Relaxed structures: Pt2Ni2Cu5Al

In Pt2Ni2Cu5Al, one Cu atom in 15 (next to 2 Al, 6 Cu, 2 Ni and 2 Pt) was replaced by Mn or Au. All runs used one cell of 30 atoms, in which the atoms and the lattice relaxed.

Pt2Ni2Cu5Al (C2), relaxed in PBEsol:
{"group": "C2", "cell": {"a": 4.442, "b": 13.007, "c": 4.47, "beta": 109.07}, "sites": [["Al", "2b", 0, 0.8945, 0.5], ["Cu", "2a", 0, 0.2052, 0], ["Cu", "2a", 0, 0.3946, 0], ["Cu", "2a", 0, 0.6035, 0], ["Cu", "2a", 0, 0.7973, 0], ["Cu", "2a", 0, 0.9996, 0], ["Ni", "2b", 0, 0.2986, 0.5], ["Ni", "2b", 0, 0.7039, 0.5], ["Pt", "2b", 0, 0.1083, 0.5], ["Pt", "2b", 0, 0.4945, 0.5]]}

Pt2Ni2Cu5Al (C2), relaxed in r2SCAN+rVV10:
{"group": "C2", "cell": {"a": 4.439, "b": 13.019, "c": 4.467, "beta": 108.97}, "sites": [["Al", "2b", 0, 0.8945, 0.5], ["Cu", "2a", 0, 0.2053, 0], ["Cu", "2a", 0, 0.3941, 0], ["Cu", "2a", 0, 0.604, 0], ["Cu", "2a", 0, 0.7975, 0], ["Cu", "2a", 0, 0.9991, 0], ["Ni", "2b", 0, 0.2984, 0.5], ["Ni", "2b", 0, 0.7045, 0.5], ["Pt", "2b", 0, 0.1086, 0.5], ["Pt", "2b", 0, 0.494, 0.5]]}

Mn substituting for Cu (next to 2 Al, 6 Cu, 2 Ni and 2 Pt) in Pt2Ni2Cu5Al (C2), 1 in 15, spin-polarized, relaxed in r2SCAN:
30
Lattice="5.9034 0 -4.1938 -0.78 -6.5822 -4.2541 -0.78 6.5822 -4.2541" pbc="T T T"
Al 3.619 -1.381 -10.585
Pt 3.619 1.426 -10.585
Cu 2.917 -2.675 -8.455
Mn 0.668 -1.391 -8.488
Cu 2.917 -0.003 -8.466
Cu 0.668 1.393 -8.488
Cu 2.89 2.7 -8.475
Cu 5.102 3.908 -8.461
Cu 5.118 1.376 -8.439
Ni 2.171 -3.879 -6.358
Ni -0.05 -2.667 -6.385
Pt -0.05 -0.081 -6.376
Pt 2.176 1.434 -6.358
Ni -0.056 2.703 -6.364
Ni 4.399 -2.673 -6.331
Al 2.207 -1.383 -6.298
Pt 4.399 -0.087 -6.331
Ni 4.399 2.713 -6.331
Ni 2.166 3.915 -6.337
Pt 2.166 6.501 -6.346
Cu -0.781 -1.4 -4.267
Cu -0.775 -3.883 -4.247
Cu 1.448 -2.666 -4.234
Cu 3.676 -1.4 -4.201
Cu 1.448 -0.007 -4.234
Cu 5.882 -0.003 -4.196
Cu 3.681 1.376 -4.223
Cu 1.448 2.666 -4.234
Al 0.688 -1.383 -2.169
Pt 0.719 1.434 -2.11

Mn substituting for Cu (next to 2 Al, 6 Cu, 2 Ni and 2 Pt) in Pt2Ni2Cu5Al (C2), 1 in 15, spin-polarized, relaxed in PBEsol:
30
Lattice="5.8919 0 -4.179 -0.7722 -6.5324 -4.2302 -0.7722 6.5324 -4.2302" pbc="T T T"
Al 3.623 -1.377 -10.533
Pt 3.623 1.405 -10.533
Cu 2.909 -2.653 -8.415
Mn 0.677 -1.372 -8.443
Cu 2.909 -0.006 -8.421
Cu 0.677 1.37 -8.443
Cu 5.116 1.358 -8.403
Cu 2.897 2.681 -8.431
Cu 5.109 3.88 -8.42
Ni -0.039 -2.631 -6.358
Pt -0.04 -0.07 -6.351
Ni 2.176 -3.872 -6.321
Ni 4.395 -2.643 -6.303
Al 2.204 -1.38 -6.291
Pt 4.395 -0.07 -6.303
Pt 2.178 1.42 -6.321
Ni -0.05 2.661 -6.336
Ni 4.395 2.677 -6.303
Ni 2.165 3.902 -6.298
Pt 2.166 6.462 -6.305
Cu -0.77 -3.852 -4.226
Cu 1.449 -2.65 -4.213
Cu -0.769 -1.379 -4.241
Cu 3.667 -1.379 -4.185
Cu 1.449 -0.006 -4.213
Cu 5.881 -0.006 -4.185
Cu 3.675 1.358 -4.202
Cu 1.449 2.662 -4.213
Al 0.695 -1.38 -2.135
Pt 0.72 1.42 -2.105

Mn substituting for Cu (next to 2 Al, 6 Cu, 2 Ni and 2 Pt) in Pt2Ni2Cu5Al (C2), 1 in 15, spin-polarized, relaxed in r2SCAN+rVV10:
30
Lattice="5.8838 0 -4.1772 -0.7774 -6.5565 -4.2371 -0.7774 6.5565 -4.2371" pbc="T T T"
Al 3.608 -1.378 -10.543
Pt 3.608 1.42 -10.543
Mn 0.666 -1.385 -8.454
Cu 0.666 1.387 -8.454
Cu 2.906 -2.664 -8.421
Cu 2.907 -0.003 -8.432
Cu 5.101 1.371 -8.405
Cu 2.881 2.689 -8.441
Cu 5.086 3.892 -8.427
Ni -0.05 -2.656 -6.359
Pt -0.05 -0.077 -6.35
Ni 2.164 -3.867 -6.332
Ni 4.385 -2.661 -6.306
Al 2.199 -1.38 -6.274
Pt 4.385 -0.083 -6.306
Pt 2.169 1.428 -6.333
Ni -0.055 2.69 -6.339
Ni 4.385 2.7 -6.306
Ni 2.159 3.901 -6.312
Pt 2.159 6.479 -6.321
Cu -0.772 -3.867 -4.23
Cu 1.443 -2.657 -4.217
Cu -0.778 -1.394 -4.25
Cu 3.664 -1.394 -4.185
Cu 1.443 -0.007 -4.217
Cu 5.863 -0.003 -4.179
Cu 3.669 1.371 -4.206
Cu 1.443 2.656 -4.217
Al 0.687 -1.38 -2.16
Pt 0.717 1.428 -2.101

Au substituting for Cu (next to 2 Al, 6 Cu, 2 Ni and 2 Pt) in Pt2Ni2Cu5Al (C2), 1 in 15, relaxed in r2SCAN:
30
Lattice="5.9671 0 -4.2847 -0.7441 -6.5477 -4.2834 -0.7441 6.5477 -4.2834" pbc="T T T"
Al 3.732 -1.388 -10.71
Pt 3.732 1.461 -10.71
Cu 3.037 -2.69 -8.566
Au 0.749 -1.407 -8.567
Cu 3.027 0.024 -8.592
Cu 0.749 1.374 -8.567
Cu 2.971 2.683 -8.575
Cu 5.172 3.857 -8.57
Cu 5.182 -6.524 -8.544
Cu 5.213 -1.394 -8.549
Cu 5.212 1.362 -8.543
Ni 2.26 3.901 -6.486
Ni 2.234 -3.857 -6.425
Ni -0.019 -2.647 -6.365
Ni 4.477 -2.628 -6.426
Al 2.246 -1.361 -6.395
Pt 4.477 -0.08 -6.426
Pt 2.238 1.411 -6.445
Ni 0.008 2.691 -6.426
Ni 4.477 2.667 -6.426
Pt -0.04 -0.043 -6.338
Cu -0.729 -3.865 -4.276
Cu 1.493 -2.645 -4.284
Cu 3.74 -1.394 -4.303
Cu 1.493 -0.012 -4.284
Cu 3.742 1.362 -4.309
Cu 1.493 2.588 -4.284
Al 0.739 -1.361 -2.173
Pt 3.025 -0.043 -2.23
Pt 0.748 1.411 -2.123

Au substituting for Cu (next to 2 Al, 6 Cu, 2 Ni and 2 Pt) in Pt2Ni2Cu5Al (C2), 1 in 15, relaxed in PBEsol:
30
Lattice="5.9487 0 -4.2652 -0.7416 -6.5215 -4.2637 -0.7416 6.5215 -4.2637" pbc="T T T"
Al 3.721 -1.384 -10.661
Pt 3.721 1.449 -10.661
Cu 3.015 0.027 -8.551
Cu 5.169 -6.494 -8.506
Cu 3.025 -2.681 -8.527
Au 0.747 -1.394 -8.528
Cu 5.197 -1.38 -8.513
Cu 0.747 1.363 -8.528
Cu 5.196 1.352 -8.505
Cu 2.962 2.671 -8.536
Cu 5.159 3.841 -8.531
Ni 2.253 3.888 -6.452
Ni 2.227 -3.853 -6.397
Ni 4.463 -2.615 -6.397
Al 2.241 -1.36 -6.364
Pt 4.463 -0.07 -6.397
Pt 2.231 1.402 -6.414
Ni 4.463 2.647 -6.397
Ni 0.008 2.669 -6.396
Ni -0.018 -2.634 -6.34
Pt -0.036 -0.033 -6.315
Cu -0.727 -3.851 -4.256
Cu 1.488 -2.639 -4.264
Cu 3.729 -1.38 -4.281
Cu 1.488 -0.007 -4.264
Cu 3.73 1.352 -4.289
Cu 1.488 2.582 -4.264
Al 0.736 -1.36 -2.164
Pt 3.013 -0.033 -2.214
Pt 0.746 1.402 -2.114

Au substituting for Cu (next to 2 Al, 6 Cu, 2 Ni and 2 Pt) in Pt2Ni2Cu5Al (C2), 1 in 15, relaxed in r2SCAN+rVV10:
30
Lattice="5.9468 0 -4.2659 -0.7423 -6.5237 -4.2656 -0.7423 6.5237 -4.2656" pbc="T T T"
Al 3.719 -1.385 -10.664
Pt 3.719 1.455 -10.664
Cu 3.016 0.022 -8.556
Cu 5.164 -6.501 -8.507
Cu 3.025 -2.68 -8.53
Au 0.745 -1.4 -8.531
Cu 5.195 -1.387 -8.513
Cu 0.745 1.369 -8.531
Cu 5.193 1.358 -8.507
Cu 2.959 2.673 -8.539
Cu 5.154 3.844 -8.533
Ni 2.252 3.887 -6.458
Ni 2.226 -3.845 -6.399
Ni 4.461 -2.617 -6.399
Al 2.238 -1.359 -6.367
Pt 4.461 -0.076 -6.399
Pt 2.229 1.405 -6.418
Ni 0.007 2.679 -6.398
Ni 4.461 2.655 -6.399
Ni -0.019 -2.637 -6.339
Pt -0.04 -0.039 -6.313
Cu -0.727 -3.851 -4.258
Cu 1.487 -2.637 -4.266
Cu 3.727 -1.387 -4.284
Cu 1.487 -0.012 -4.266
Cu 3.729 1.358 -4.291
Cu 1.487 2.579 -4.266
Al 0.736 -1.359 -2.164
Pt 3.015 -0.039 -2.219
Pt 0.746 1.405 -2.113
